Cubic W2MoRu from first principles

W2MoRu was modelled from Ta2MoRu (Fm-3m) by replacing Ta by W.

How was it computed?
The geometry is from PBEsol (VASP, 500 eV cutoff) under symmetry constraints. Single-point runs followed with SCAN (GPAW). Values from the machine-learned potential PET-OMat-S follow a separate relaxation.

Computing times, on virtual CPUs of a shared server
Method | k-points | One run
PBEsol (VASP) | 11×11×11 | not given
SCAN (GPAW) | 11×11×11 | 6.1 min on 2 CPUs
PET-OMat-S | n/a | under 1 s on 1 CPU
One run is the wall time to compute the 4-atom cell from scratch, at fixed geometry with those k-points, plus any analysis of its bands, orbitals and charges, which differs between methods.

A machine-learned potential finds that this structure, once disturbed, distorts and gains at least 7 meV per atom. The density of states is a broadened average over interpolated bands, and can be 20% or more from the value at the Fermi level itself. The Fermi velocity is from interpolated bands, which at times puts it 10 to 20% too low.

Where are the atoms?
Cubic, Fm-3m (No. 225), with a = 6.228 Å
Mo 4b (0, 0, 1/2)
Ru 4a (0, 0, 0)
W 8c (1/4, 1/4, 1/4)

What is known of its stability?
At 0 K, PBEsol finds no imaginary vibration at the zone centre, though local-orbital optB88-vdW in the program CP2K finds it unstable, with imaginary vibration at the zone centre (down to 46i cm⁻¹). In PBEsol it is unstable against its elements.

What does the calculation predict?
Formation energy (eV/atom): PBEsol gives 0.176, PET-OMat-S gives 0.178
Volume per atom (Å³): PBEsol gives 15.10, PET-OMat-S gives 15.53
Bulk modulus (GPa): PBEsol gives 313, PET-OMat-S gives 273
Density of states at E_F (states/eV per atom): PBEsol gives 1.08, SCAN gives 0.95
Shear modulus (GPa): PBEsol gives 108, PET-OMat-S gives 80
Debye temperature from elasticity (K): PBEsol gives 356, PET-OMat-S gives 309
Highest phonon at Γ (cm⁻¹): PBEsol gives 225, PET-OMat-S gives 202
Mean Fermi velocity (10⁵ m/s): PBEsol gives 4.0, SCAN gives 5.0

It has no band gap in PBEsol, and the states at the Fermi level are mainly W d and Ru d.